Relaxed structures: FeCo3Pt2

In FeCo3Pt2, every Fe atom was replaced by Al, Cu or Rh. Each began in the structure of FeCo3Pt2, and the atoms and the lattice relaxed within its symmetry.

FeCo3Pt2 (P2/m), spin-polarized, relaxed in PBEsol:
{"group": "P2/m", "cell": {"a": 4.457, "b": 2.628, "c": 6.309, "beta": 91.91}, "sites": [["Co", "1e", 0.5, 0.5, 0], ["Co", "2n", 0.1783, 0.5, 0.3141], ["Fe", "1a", 0, 0, 0], ["Pt", "2m", 0.3173, 0, 0.6693]]}

FeCo3Pt2 (P2/m), spin-polarized, relaxed in r2SCAN:
{"group": "P2/m", "cell": {"a": 4.454, "b": 2.697, "c": 6.405, "beta": 96.32}, "sites": [["Co", "1e", 0.5, 0.5, 0], ["Co", "2n", 0.2155, 0.5, 0.2958], ["Fe", "1a", 0, 0, 0], ["Pt", "2m", 0.2773, 0, 0.6531]]}

FeCo3Pt2 (P2/m), spin-polarized, relaxed in HSE06 (doubtful):
{"group": "P2/m", "cell": {"a": 4.538, "b": 2.784, "c": 6.459, "beta": 94.17}, "sites": [["Co", "1e", 0.5, 0.5, 0], ["Co", "2n", 0.2133, 0.5, 0.3153], ["Fe", "1a", 0, 0, 0], ["Pt", "2m", 0.2827, 0, 0.6676]]}

AlCo3Pt2 (P2/m), spin-polarized, relaxed in PBEsol:
{"group": "P2/m", "cell": {"a": 4.462, "b": 2.657, "c": 6.314, "beta": 90.45}, "sites": [["Al", "1a", 0, 0, 0], ["Co", "1e", 0.5, 0.5, 0], ["Co", "2n", 0.1794, 0.5, 0.3246], ["Pt", "2m", 0.319, 0, 0.6712]]}

CuCo3Pt2 (P2/m), spin-polarized, relaxed in r2SCAN:
{"group": "P2/m", "cell": {"a": 4.557, "b": 2.644, "c": 6.372, "beta": 91.57}, "sites": [["Co", "1e", 0.5, 0.5, 0], ["Co", "2n", 0.1755, 0.5, 0.6752], ["Cu", "1a", 0, 0, 0], ["Pt", "2m", 0.3212, 0, 0.3276]]}

RhCo3Pt2 (P2/m), spin-polarized, relaxed in r2SCAN:
{"group": "P2/m", "cell": {"a": 4.518, "b": 2.705, "c": 6.515, "beta": 93.21}, "sites": [["Co", "1e", 0.5, 0.5, 0], ["Co", "2n", 0.1696, 0.5, 0.3272], ["Pt", "2m", 0.3299, 0, 0.6681], ["Rh", "1a", 0, 0, 0]]}

AlCo3Pt2 (P2/m), held on the lattice of FeCo3Pt2, spin-polarized, relaxed in PBEsol:
{"group": "P2/m", "cell": {"a": 4.457, "b": 2.628, "c": 6.31, "beta": 91.9}, "sites": [["Al", "1a", 0, 0, 0], ["Co", "1e", 0.5, 0.5, 0], ["Co", "2n", 0.1795, 0.5, 0.3217], ["Pt", "2m", 0.3185, 0, 0.6698]]}

AlCo3Pt2 (P2/m), held on the lattice of FeCo3Pt2, spin-polarized, relaxed in r2SCAN (doubtful):
{"group": "P2/m", "cell": {"a": 4.456, "b": 2.697, "c": 6.404, "beta": 96.35}, "sites": [["Al", "1a", 0, 0, 0], ["Co", "1e", 0.5, 0.5, 0], ["Co", "2n", 0.2762, 0.5, 0.3192], ["Pt", "2m", 0.2281, 0, 0.6676]]}
